Relaxed structures: Ag

The outermost plane of Ag on both faces of a (10-10) film of Ag was replaced by Al, In or Au. The film has 12 atoms in its cell. They relaxed, at the in-plane lattice that an earlier step gave it.

A (10-10) film of Ag, about 7 Å thick, relaxed in PBEsol (VASP):
12
Lattice="2.8526 0 0 0 9.4417 0 0 0 19.5878" pbc="T T F"
Ag 0 2.36 6.636
Ag 1.426 0.005 7.326
Ag 1.426 4.716 7.326
Ag 0 7.081 8.069
Ag 1.426 2.36 9.044
Ag 0 0 9.794
Ag 0 4.721 9.794
Ag 1.426 7.081 10.544
Ag 0 2.36 11.519
Ag 1.426 4.726 12.262
Ag 1.426 9.437 12.262
Ag 0 7.081 12.951

A (10-10) film of Ag, about 7 Å thick, with Al for the outermost Ag, relaxed in PBEsol (VASP):
12
Lattice="2.8526 0 0 0 9.4417 0 0 0 19.3156" pbc="T T F"
Al 0 2.36 7.051
Ag 1.426 0.114 7.205
Ag 1.426 4.607 7.205
Ag 0 7.081 7.522
Ag 1.426 2.36 9.378
Ag 0 0 9.658
Ag 0 4.721 9.658
Ag 1.426 7.081 9.938
Ag 0 2.36 11.794
Ag 1.426 4.835 12.111
Ag 1.426 9.327 12.111
Al 0 7.081 12.265

A (10-10) film of Ag, about 7 Å thick, with In for the outermost Ag, relaxed in PBEsol (VASP):
12
Lattice="2.8526 0 0 0 9.4417 0 0 0 19.3156" pbc="T T F"
In 0 2.36 6.299
Ag 1.426 0.016 7.211
Ag 1.426 4.705 7.211
Ag 0 7.081 7.839
Ag 1.426 2.36 8.995
Ag 0 0 9.658
Ag 0 4.721 9.658
Ag 1.426 7.081 10.321
Ag 0 2.36 11.477
Ag 1.426 4.737 12.105
Ag 1.426 9.425 12.105
In 0 7.081 13.016

A (10-10) film of Ag, about 7 Å thick, with Au for the outermost Ag, relaxed in PBEsol (VASP):
12
Lattice="2.8526 0 0 0 9.4417 0 0 0 19.3156" pbc="T T F"
Au 0 2.36 6.565
Ag 1.426 0.004 7.18
Ag 1.426 4.717 7.18
Ag 0 7.081 7.892
Ag 1.426 2.36 8.973
Ag 0 0 9.658
Ag 0 4.721 9.658
Ag 1.426 7.081 10.343
Ag 0 2.36 11.423
Ag 1.426 4.725 12.136
Ag 1.426 9.438 12.136
Au 0 7.081 12.75
